Crystal record: KYTiTaO6 (P4mm)

This crystal was modelled from KLaAlTaO6 (P4mm) by replacing Al by Bi, then replacing La by Y, then replacing Bi by Ti.

Method
Structure relaxed by PBE+D3(BJ) in the program VASP.

Computing times, on virtual CPUs of a shared server
Method | k-points | One run
PBE+D3(BJ) (VASP) | 7×7×3 | 89 s on 1 CPU
LAK (VASP) | 7×7×3 | 4.4 min on 1 CPU
One run is the wall time to compute the 10-atom cell from scratch, at fixed geometry with those k-points, plus any analysis of its bands, orbitals and charges, which differs between methods.

An atom moved by 0.9 Å as the cell relaxed, so its bonds may not be those that it was built with. The cell's proportions changed by 35% as it relaxed. A machine-learned potential finds that this structure, once disturbed, distorts and gains at least 39 meV per atom. The density of states is a broadened average over interpolated bands, and can be 20% or more from the value at the Fermi level itself.

Structure
{"space_group": "P4mm (No. 99)", "abc_angstrom": [3.967, 3.967, 7.866], "angles": [90, 90, 90], "sites": [["O", "2c", 0, 0.5, 0.9817], ["O", "1a", 0, 0, 0.2534], ["O", "2c", 0, 0.5, 0.5335], ["O", "1a", 0, 0, 0.7505], ["Ti", "1a", 0, 0, 0.5014], ["K", "1b", 0.5, 0.5, 0.2535], ["Y", "1b", 0.5, 0.5, 0.7089], ["Ta", "1a", 0, 0, 0.0016]]}

Properties
Property | PBE+D3(BJ)
Formation energy (eV/atom) | −2.956
Volume per atom (Å³) | 12.38
Density of states at E_F (states/eV per atom) | 0.28

It has no band gap in PBE+D3(BJ), and the states at the Fermi level are mainly Ti d and Ta d.